Crystal record: TaV3Cu2 (P-1)

This crystal was modelled from V2Cu (Fmmm) by replacing 25% of the V by Ta in an ordered pattern, then rearranging the Ta and V atoms into a pattern of space group P-1.

We optimised the atoms and lattice with plane-wave r2SCAN in VASP, keeping the symmetry. For comparison we relaxed it with PBEsol (VASP) and the machine-learned potential PET-OMAD-S.

Computing times, on virtual CPUs of a shared Intel Xeon server
Method | k-points | One run
r2SCAN (VASP) | 6×6×5 | not given
r2SCAN (GPAW) | 6×6×5 | 14 min on 8 CPUs
PBEsol (VASP) | 6×6×5 | not given
OFR2 (VASP) | 6×6×5 | not given
PET-OMAD-S | n/a | under 1 s on 1 CPU
One run is the wall time to compute the 12-atom cell from scratch, at fixed geometry with those k-points, plus any analysis of its bands, orbitals and charges, which differs between methods.

The density of states is a broadened average over interpolated bands, and can be 20% or more from the value at the Fermi level itself. The k-mesh alone can make changes of about 3% in the density of states, so its trend here is hardly resolved.

The crystal is triclinic (P-1). Its primitive cell in POSCAR format:
TaV3Cu2
1.0
1.0365 -5.0235 -0.0047
-5.1599 -0.0018 0.0041
-1.5442 1.2506 -6.281
Ta V Cu
2 6 4
Direct
0.3228 0.1695 0.3081
0.6716 0.3361 0.6694
0.8362 0.6729 0.3239
0.3336 0.6666 0.3292
0.8287 0.1705 0.321
0.1582 0.8327 0.6536
0.1656 0.3351 0.6566
0.6608 0.8391 0.6484
0.9798 0.992 0.9836
0.5124 0.5154 0.986
0.0146 0.5137 0.9939
0.482 0.9902 0.9915

Property | Method and value
Formation energy (eV/atom) | r2SCAN gives 0.061, PBEsol gives 0.059, PET-OMAD-S gives 0.070
Volume per atom (Å³) | r2SCAN gives 13.57, PBEsol gives 13.29, PET-OMAD-S gives 13.23
Bulk modulus (GPa) | PET-OMAD-S gives 169
Density of states within 0.4 eV of E_F (states/eV per atom) | r2SCAN gives 0.85, PBEsol gives 0.88

It has no band gap in r2SCAN, and the states at the Fermi level are mainly V d.

At 0 K, PET-OMAD-S finds no imaginary vibration in a supercell of 48 atoms. In r2SCAN another ordering, of space group C2/m, lies 4 meV/atom lower.